Computed properties of CaMgAgN (F-43m)

CaMgAgN was built from BaMgAgN (F-43m; itself made from Ba2AgSb by substitution) by replacing Ba by Ca.

PBEsol: plane-wave DFT (VASP), gave the structure
HSE06: hybrid DFT (VASP), at the PBEsol geometry
PET-OMat-S: machine-learned potential, relaxed for itself
PBE: plane-wave DFT (GPAW), relaxed for itself

Computing times, on virtual CPUs of a shared server
Method | k-points | One run
PBEsol (VASP) | 7×7×7 | not given
PBE (GPAW) | 7×7×7 | 56 s on 2 CPUs
mBJ (VASP) | 7×7×7 | not given
HSE06 (VASP) | 4×4×4 | not given
PET-OMat-S | n/a | under 1 s on 1 CPU
One run is the wall time to compute the 4-atom cell from scratch, at fixed geometry with those k-points, plus any analysis of its bands, orbitals and charges, which differs between methods.

A machine-learned potential finds that this structure, once disturbed, distorts and gains at least 528 meV per atom. A review of the runs doubts the band gap from HSE06 (VASP), as the k-points may have missed a band edge, or a crossing of bands.

The crystal is cubic (F-43m). Its primitive cell in POSCAR format:
CaMgAgN
1.0
0 3.2255 3.2255
3.2255 0 3.2255
3.2255 3.2255 0
N Mg Ag Ca
1 1 1 1
Direct
0 0 0
0.75 0.75 0.75
0.5 0.5 0.5
0.25 0.25 0.25

Property | Method and value
Band gap (eV) | HSE06 gives 0.10
Formation energy (eV/atom) | PBEsol gives 0.195, PET-OMat-S gives 0.224
Volume per atom (Å³) | PBEsol gives 16.78, PET-OMat-S gives 17.75, PBE gives 17.69
Highest TO phonon at Γ (cm⁻¹) | PBEsol gives 232, PET-OMat-S gives 225

At 0 K, PBEsol finds it unstable, with imaginary vibration at the zone centre (down to 209i cm⁻¹). In PBEsol it is unstable against its elements.